Relaxed structures: ZrSn3Se8

Shear strain was applied to ZrSn3Se8 between [11-20] and [0001]. The strain is the decrease of the right angle between them, in hundredths of a radian. Only the atoms relaxed in the strained cells.

ZrSn3Se8 (P-3m1), relaxed in HSE06+D3 (VASP):
{"group": "P-3m1", "cell": {"a": 7.623, "c": 6.33}, "sites": [["Se", "2d", "1/3", "2/3", 0.7566], ["Se", "6i", 0.1663, 0.3326, 0.2496], ["Sn", "3e", 0, 0.5, 0], ["Zr", "1a", 0, 0, 0]]}

ZrSn3Se8 (P-3m1), relaxed in SCAN+rVV10 (VASP):
{"group": "P-3m1", "cell": {"a": 7.667, "c": 6.23}, "sites": [["Se", "2d", "1/3", "2/3", 0.7503], ["Se", "6i", 0.1657, 0.3315, 0.255], ["Sn", "3e", 0, 0.5, 0], ["Zr", "1a", 0, 0, 0]]}

ZrSn3Se8 (P-3m1), +1.12% shear strain between [11-20] and [0001], relaxed in HSE06+D3 (VASP):
{"group": "P-1", "cell": {"a": 6.328, "b": 7.623, "c": 7.623, "alpha": 120.0, "beta": 90.32, "gamma": 90.32}, "sites": [["Se", "2i", 0.2434, 0.3353, 0.6686], ["Se", "2i", 0.2496, 0.8357, 0.6695], ["Se", "2i", 0.2497, 0.8357, 0.1683], ["Se", "2i", 0.2497, 0.3347, 0.1684], ["Sn", "1b", 0, 0, 0.5], ["Sn", "1c", 0, 0.5, 0], ["Sn", "1g", 0, 0.5, 0.5], ["Zr", "1a", 0, 0, 0]]}

ZrSn3Se8 (P-3m1), +1.12% shear strain between [11-20] and [0001], relaxed in rev-vdW-DF2 (VASP):
{"group": "P-1", "cell": {"a": 6.078, "b": 7.707, "c": 7.707, "alpha": 120.0, "beta": 90.32, "gamma": 90.32}, "sites": [["Se", "2i", 0.261, 0.3346, 0.668], ["Se", "2i", 0.2651, 0.8376, 0.6736], ["Se", "2i", 0.2652, 0.8376, 0.1657], ["Se", "2i", 0.2653, 0.3298, 0.1658], ["Sn", "1b", 0, 0, 0.5], ["Sn", "1c", 0, 0.5, 0], ["Sn", "1g", 0, 0.5, 0.5], ["Zr", "1a", 0, 0, 0]]}

ZrSn3Se8 (P-3m1), +1.12% shear strain between [11-20] and [0001], relaxed in r2SCAN+D3(BJ) (VASP):
{"group": "P-1", "cell": {"a": 6.211, "b": 7.648, "c": 7.648, "alpha": 120.0, "beta": 90.32, "gamma": 90.32}, "sites": [["Se", "2i", 0.2504, 0.3352, 0.6685], ["Se", "2i", 0.2556, 0.836, 0.6701], ["Se", "2i", 0.2557, 0.8359, 0.1678], ["Se", "2i", 0.2558, 0.3339, 0.1679], ["Sn", "1b", 0, 0, 0.5], ["Sn", "1c", 0, 0.5, 0], ["Sn", "1g", 0, 0.5, 0.5], ["Zr", "1a", 0, 0, 0]]}

ZrSn3Se8 (P-3m1), +1.12% shear strain between [11-20] and [0001], relaxed in SCAN+rVV10 (VASP):
{"group": "P-1", "cell": {"a": 6.229, "b": 7.667, "c": 7.667, "alpha": 120.0, "beta": 90.32, "gamma": 90.32}, "sites": [["Se", "2i", 0.2497, 0.335, 0.6685], ["Se", "2i", 0.2549, 0.8361, 0.6705], ["Se", "2i", 0.2551, 0.8361, 0.1675], ["Se", "2i", 0.2553, 0.3336, 0.1677], ["Sn", "1b", 0, 0, 0.5], ["Sn", "1c", 0, 0.5, 0], ["Sn", "1g", 0, 0.5, 0.5], ["Zr", "1a", 0, 0, 0]]}

ZrSn3Se8 (P-3m1), +2.25% shear strain between [11-20] and [0001], relaxed in HSE06+D3 (VASP):
{"group": "P-1", "cell": {"a": 6.329, "b": 7.623, "c": 7.623, "alpha": 120.0, "beta": 90.65, "gamma": 90.65}, "sites": [["Se", "2i", 0.2435, 0.3372, 0.6706], ["Se", "2i", 0.2496, 0.8377, 0.6716], ["Se", "2i", 0.2497, 0.8377, 0.1703], ["Se", "2i", 0.2497, 0.3368, 0.1705], ["Sn", "1b", 0, 0, 0.5], ["Sn", "1c", 0, 0.5, 0], ["Sn", "1g", 0, 0.5, 0.5], ["Zr", "1a", 0, 0, 0]]}

ZrSn3Se8 (P-3m1), +2.25% shear strain between [11-20] and [0001], relaxed in rev-vdW-DF2 (VASP):
{"group": "P-1", "cell": {"a": 6.079, "b": 7.707, "c": 7.707, "alpha": 120.0, "beta": 90.64, "gamma": 90.64}, "sites": [["Se", "2i", 0.2611, 0.3362, 0.6696], ["Se", "2i", 0.265, 0.8393, 0.6755], ["Se", "2i", 0.2653, 0.8392, 0.1674], ["Se", "2i", 0.2655, 0.3316, 0.1675], ["Sn", "1b", 0, 0, 0.5], ["Sn", "1c", 0, 0.5, 0], ["Sn", "1g", 0, 0.5, 0.5], ["Zr", "1a", 0, 0, 0]]}

ZrSn3Se8 (P-3m1), +2.25% shear strain between [11-20] and [0001], relaxed in r2SCAN+D3(BJ) (VASP):
{"group": "P-1", "cell": {"a": 6.211, "b": 7.648, "c": 7.648, "alpha": 120.0, "beta": 90.64, "gamma": 90.64}, "sites": [["Se", "2i", 0.2504, 0.337, 0.6704], ["Se", "2i", 0.2556, 0.8379, 0.6721], ["Se", "2i", 0.2557, 0.8377, 0.1697], ["Se", "2i", 0.2558, 0.3359, 0.1699], ["Sn", "1b", 0, 0, 0.5], ["Sn", "1c", 0, 0.5, 0], ["Sn", "1g", 0, 0.5, 0.5], ["Zr", "1a", 0, 0, 0]]}

ZrSn3Se8 (P-3m1), +2.25% shear strain between [11-20] and [0001], relaxed in SCAN+rVV10 (VASP):
{"group": "P-1", "cell": {"a": 6.23, "b": 7.667, "c": 7.667, "alpha": 120.0, "beta": 90.64, "gamma": 90.64}, "sites": [["Se", "2i", 0.2498, 0.3367, 0.6703], ["Se", "2i", 0.2548, 0.8379, 0.6723], ["Se", "2i", 0.2553, 0.8379, 0.1692], ["Se", "2i", 0.2553, 0.3357, 0.1697], ["Sn", "1b", 0, 0, 0.5], ["Sn", "1c", 0, 0.5, 0], ["Sn", "1g", 0, 0.5, 0.5], ["Zr", "1a", 0, 0, 0]]}

ZrSn3Se8 (P-3m1), +3.38% shear strain between [11-20] and [0001], relaxed in HSE06+D3 (VASP):
{"group": "P-1", "cell": {"a": 6.329, "b": 7.623, "c": 7.623, "alpha": 119.99, "beta": 90.97, "gamma": 90.97}, "sites": [["Se", "2i", 0.2435, 0.3392, 0.6726], ["Se", "2i", 0.2496, 0.8397, 0.6737], ["Se", "2i", 0.2497, 0.8397, 0.1723], ["Se", "2i", 0.2498, 0.3389, 0.1726], ["Sn", "1b", 0, 0, 0.5], ["Sn", "1c", 0, 0.5, 0], ["Sn", "1g", 0, 0.5, 0.5], ["Zr", "1a", 0, 0, 0]]}

ZrSn3Se8 (P-3m1), +3.38% shear strain between [11-20] and [0001], relaxed in rev-vdW-DF2 (VASP):
{"group": "P-1", "cell": {"a": 6.079, "b": 7.707, "c": 7.707, "alpha": 119.99, "beta": 90.97, "gamma": 90.97}, "sites": [["Se", "2i", 0.2612, 0.3378, 0.6714], ["Se", "2i", 0.2649, 0.841, 0.6774], ["Se", "2i", 0.2653, 0.8408, 0.1691], ["Se", "2i", 0.2656, 0.3335, 0.1694], ["Sn", "1b", 0, 0, 0.5], ["Sn", "1c", 0, 0.5, 0], ["Sn", "1g", 0, 0.5, 0.5], ["Zr", "1a", 0, 0, 0]]}

ZrSn3Se8 (P-3m1), +3.38% shear strain between [11-20] and [0001], relaxed in r2SCAN+D3(BJ) (VASP):
{"group": "P-1", "cell": {"a": 6.212, "b": 7.648, "c": 7.648, "alpha": 119.99, "beta": 90.97, "gamma": 90.97}, "sites": [["Se", "2i", 0.2504, 0.3388, 0.6723], ["Se", "2i", 0.2555, 0.8397, 0.6741], ["Se", "2i", 0.2557, 0.8396, 0.1716], ["Se", "2i", 0.2559, 0.3378, 0.1719], ["Sn", "1b", 0, 0, 0.5], ["Sn", "1c", 0, 0.5, 0], ["Sn", "1g", 0, 0.5, 0.5], ["Zr", "1a", 0, 0, 0]]}

ZrSn3Se8 (P-3m1), +3.38% shear strain between [11-20] and [0001], relaxed in SCAN+rVV10 (VASP):
{"group": "P-1", "cell": {"a": 6.23, "b": 7.667, "c": 7.667, "alpha": 119.99, "beta": 90.97, "gamma": 90.97}, "sites": [["Se", "2i", 0.2499, 0.3385, 0.6721], ["Se", "2i", 0.2548, 0.8399, 0.6744], ["Se", "2i", 0.2553, 0.3377, 0.1718], ["Se", "2i", 0.2553, 0.8397, 0.1711], ["Sn", "1b", 0, 0, 0.5], ["Sn", "1c", 0, 0.5, 0], ["Sn", "1g", 0, 0.5, 0.5], ["Zr", "1a", 0, 0, 0]]}
